Relaxed structures: Mo3Ge

In Mo3Ge, one Mo atom in 24 was replaced by Li or Zn. All runs used one cell of 32 atoms, in which the atoms and the lattice relaxed.

Li substituting for Mo in Mo3Ge (Pm-3n), 1 in 24, relaxed in r2SCAN (VASP):
{"group": "I-4m2", "cell": {"a": 9.873, "c": 9.845}, "sites": [["Ge", "8i", 0, 0.2424, 0.8795], ["Ge", "8i", 0, 0.2482, 0.3765], ["Li", "2a", 0, 0, 0], ["Mo", "2b", 0, 0, 0.5], ["Mo", "2c", 0, 0.5, 0.25], ["Mo", "2d", 0, 0.5, 0.75], ["Mo", "4e", 0, 0, 0.2485], ["Mo", "4f", 0, 0.5, 0.0002], ["Mo", "16j", 0.1247, 0.2506, 0.6264], ["Mo", "16j", 0.1254, 0.2505, 0.1265]]}

Li substituting for Mo in Mo3Ge (Pm-3n), 1 in 24, relaxed in PBEsol (VASP):
{"group": "I-4m2", "cell": {"a": 9.816, "c": 9.787}, "sites": [["Ge", "8i", 0, 0.2425, 0.8794], ["Ge", "8i", 0, 0.2483, 0.3764], ["Li", "2a", 0, 0, 0], ["Mo", "2b", 0, 0, 0.5], ["Mo", "2c", 0, 0.5, 0.25], ["Mo", "2d", 0, 0.5, 0.75], ["Mo", "4e", 0, 0, 0.2484], ["Mo", "4f", 0, 0.5, 0.0002], ["Mo", "16j", 0.1247, 0.2505, 0.6264], ["Mo", "16j", 0.1253, 0.2505, 0.1265]]}

Li substituting for Mo in Mo3Ge (Pm-3n), 1 in 24, relaxed in optPBE-vdW (VASP):
{"group": "I-4m2", "cell": {"a": 9.942, "c": 9.913}, "sites": [["Ge", "8i", 0, 0.2419, 0.8796], ["Ge", "8i", 0, 0.2482, 0.3765], ["Li", "2a", 0, 0, 0], ["Mo", "2b", 0, 0, 0.5], ["Mo", "2c", 0, 0.5, 0.25], ["Mo", "2d", 0, 0.5, 0.75], ["Mo", "4e", 0, 0, 0.2485], ["Mo", "4f", 0, 0.5, 0.0001], ["Mo", "16j", 0.1247, 0.2507, 0.6264], ["Mo", "16j", 0.1254, 0.2504, 0.1266]]}

Zn substituting for Mo in Mo3Ge (Pm-3n), 1 in 24, relaxed in r2SCAN (VASP):
{"group": "I-4m2", "cell": {"a": 9.883, "c": 9.877}, "sites": [["Ge", "8i", 0, 0.247, 0.8762], ["Ge", "8i", 0, 0.2489, 0.376], ["Mo", "2b", 0, 0, 0.5], ["Mo", "2c", 0, 0.5, 0.25], ["Mo", "2d", 0, 0.5, 0.75], ["Mo", "4e", 0, 0, 0.2517], ["Mo", "4f", 0, 0.5, 0.0005], ["Mo", "16j", 0.125, 0.2502, 0.6258], ["Mo", "16j", 0.1256, 0.2504, 0.1258], ["Zn", "2a", 0, 0, 0]]}

Zn substituting for Mo in Mo3Ge (Pm-3n), 1 in 24, relaxed in PBEsol (VASP):
{"group": "I-4m2", "cell": {"a": 9.826, "c": 9.821}, "sites": [["Ge", "8i", 0, 0.2472, 0.8761], ["Ge", "8i", 0, 0.249, 0.3759], ["Mo", "2b", 0, 0, 0.5], ["Mo", "2c", 0, 0.5, 0.25], ["Mo", "2d", 0, 0.5, 0.75], ["Mo", "4e", 0, 0, 0.2517], ["Mo", "4f", 0, 0.5, 0.0005], ["Mo", "16j", 0.1249, 0.2501, 0.6257], ["Mo", "16j", 0.1254, 0.2503, 0.1259], ["Zn", "2a", 0, 0, 0]]}

Zn substituting for Mo in Mo3Ge (Pm-3n), 1 in 24, relaxed in optPBE-vdW (VASP):
{"group": "I-4m2", "cell": {"a": 9.955, "c": 9.947}, "sites": [["Ge", "8i", 0, 0.2474, 0.876], ["Ge", "8i", 0, 0.2489, 0.376], ["Mo", "2b", 0, 0, 0.5], ["Mo", "2c", 0, 0.5, 0.25], ["Mo", "2d", 0, 0.5, 0.75], ["Mo", "4e", 0, 0, 0.2517], ["Mo", "4f", 0, 0.5, 0.0005], ["Mo", "16j", 0.125, 0.2501, 0.6257], ["Mo", "16j", 0.1256, 0.2506, 0.1259], ["Zn", "2a", 0, 0, 0]]}
